Relaxed structures: TaVN2

The V and Ta atoms of TaVN2 were arranged in different patterns on the sites that they share. All patterns used one cell of 12 atoms with 6 of these sites, and the atoms and the lattice relaxed.

TaVN2 (P3m1), relaxed in optB88-vdW (CP2K):
{"group": "P3m1", "cell": {"a": 3.539, "c": 12.675}, "sites": [["N", "1a", 0, 0, 0.3138], ["N", "1a", 0, 0, 0.6517], ["N", "1a", 0, 0, 0.978], ["N", "1c", "2/3", "1/3", 0.1437], ["N", "1c", "2/3", "1/3", 0.4848], ["N", "1c", "2/3", "1/3", 0.813], ["Ta", "1a", 0, 0, 0.4905], ["Ta", "1c", "2/3", "1/3", 0.3055], ["Ta", "1c", "2/3", "1/3", 0.9787], ["V", "1a", 0, 0, 0.1466], ["V", "1a", 0, 0, 0.8067], ["V", "1c", "2/3", "1/3", 0.657]]}

TaVN2 (P-6m2), P-6m2 order with 100% unlike pairs, relaxed in r2SCAN (VASP):
{"group": "P-6m2", "cell": {"a": 3.532, "c": 4.21}, "sites": [["N", "1c", "1/3", "2/3", 0], ["N", "1f", "2/3", "1/3", 0.5], ["Ta", "1d", "1/3", "2/3", 0.5], ["V", "1e", "2/3", "1/3", 0]]}

TaVN2 (P-6m2), P-6m2 order with 100% unlike pairs, relaxed in PBEsol (VASP):
{"group": "P-6m2", "cell": {"a": 3.516, "c": 4.181}, "sites": [["N", "1c", "1/3", "2/3", 0], ["N", "1f", "2/3", "1/3", 0.5], ["Ta", "1d", "1/3", "2/3", 0.5], ["V", "1e", "2/3", "1/3", 0]]}

TaVN2 (P-6m2), P-6m2 order with 100% unlike pairs, relaxed in optB88-vdW (CP2K):
{"group": "P-6m2", "cell": {"a": 3.538, "c": 4.219}, "sites": [["N", "1c", "1/3", "2/3", 0], ["N", "1f", "2/3", "1/3", 0.5], ["Ta", "1d", "1/3", "2/3", 0.5], ["V", "1e", "2/3", "1/3", 0]]}

TaVN2 (P-6m2), P-6m2 order with 33% unlike pairs, relaxed in r2SCAN (VASP):
{"group": "P-6m2", "cell": {"a": 3.539, "c": 12.576}, "sites": [["N", "1c", "1/3", "2/3", 0], ["N", "1f", "2/3", "1/3", 0.5], ["N", "2h", "1/3", "2/3", 0.3412], ["N", "2i", "2/3", "1/3", 0.1754], ["Ta", "1e", "2/3", "1/3", 0], ["Ta", "2h", "1/3", "2/3", 0.1773], ["V", "1d", "1/3", "2/3", 0.5], ["V", "2i", "2/3", "1/3", 0.3459]]}

TaVN2 (P-6m2), P-6m2 order with 33% unlike pairs, relaxed in PBEsol (VASP):
{"group": "P-6m2", "cell": {"a": 3.524, "c": 12.483}, "sites": [["N", "1c", "1/3", "2/3", 0], ["N", "1f", "2/3", "1/3", 0.5], ["N", "2h", "1/3", "2/3", 0.3417], ["N", "2i", "2/3", "1/3", 0.1754], ["Ta", "1e", "2/3", "1/3", 0], ["Ta", "2h", "1/3", "2/3", 0.1771], ["V", "1d", "1/3", "2/3", 0.5], ["V", "2i", "2/3", "1/3", 0.3454]]}

TaVN2 (P-6m2), P-6m2 order with 33% unlike pairs, relaxed in optB88-vdW (CP2K):
{"group": "P-6m2", "cell": {"a": 3.545, "c": 12.625}, "sites": [["N", "1c", "1/3", "2/3", 0], ["N", "1f", "2/3", "1/3", 0.5], ["N", "2h", "1/3", "2/3", 0.3404], ["N", "2i", "2/3", "1/3", 0.1743], ["Ta", "1e", "2/3", "1/3", 0], ["Ta", "2h", "1/3", "2/3", 0.1775], ["V", "1d", "1/3", "2/3", 0.5], ["V", "2i", "2/3", "1/3", 0.3455]]}
